Computed properties of Ba2PbSnF8 (P4mm)

The starting structure is that of BaSnF4 (P4/nmm), with half of the Sn replaced by Pb in one ordered arrangement.

Method
GPAW relaxed the cell in PBE+D3(BJ), with GPAW's PBE PAW data sets, plane waves to 600 eV, Gaussian smearing of 0.02 eV, D3(BJ) dispersion. That geometry also served for the hybrid HSE06@PBE (GPAW).

Computing times, on virtual CPUs of a shared server
Method | k-points | One run
PBE+D3(BJ) (GPAW) | 5×5×2 | 3.4 min on 2 CPUs
MS2 (VASP) | 5×5×2 | not given
HSE06@PBE (GPAW) | 3×3×1 | 78 s on 2 CPUs
One run is the wall time to compute the 12-atom cell from scratch, at fixed geometry with those k-points, plus any analysis of its bands, orbitals and charges, which differs between methods.

A machine-learned potential finds that this structure, once disturbed, distorts and gains at least 22 meV per atom. The HSE06@PBE k-mesh misses a band edge, which was reached by a step of 0.73 eV along the PBE+D3(BJ) bands. Spin-orbit coupling is left out of the properties listed below, though the crystal holds Pb.

Structure
The crystal is tetragonal (P4mm). Its primitive cell in JSON:
{"lattice_angstrom": [[4.4734, 0.0, 0.0], [0.0, 4.4734, 0.0], [0.0, 0.0, 10.6718]], "species": ["F", "F", "F", "F", "F", "F", "F", "F", "Sn", "Ba", "Ba", "Pb"], "fractional": [[0.0, 0.5, 0.8197], [0.5, 0.0, 0.8197], [0.5, 0.0, 0.1744], [0.0, 0.5, 0.1744], [0.0, 0.5, 0.499], [0.5, 0.0, 0.499], [0.0, 0.0, 0.3146], [0.5, 0.5, 0.6788], [0.0, 0.0, 0.1223], [0.0, 0.0, 0.6385], [0.5, 0.5, 0.3723], [0.5, 0.5, 0.8871]]}

Properties
Band gap (eV): PBE+D3(BJ) gives 3.44, HSE06@PBE gives 4.43
Formation energy (eV/atom): PBE+D3(BJ) gives −3.111
Volume per atom (Å³): PBE+D3(BJ) gives 17.80

In PBE+D3(BJ) the gap is direct; the valence edge is mainly F p and Sn s; the conduction edge is mainly Sn p, Pb p and F p.

Stability
At 0 K, the machine-learned potential SevenNet-l3i5+D3(BJ) finds it unstable, with imaginary vibration in a supercell of 48 atoms (down to 56i cm⁻¹).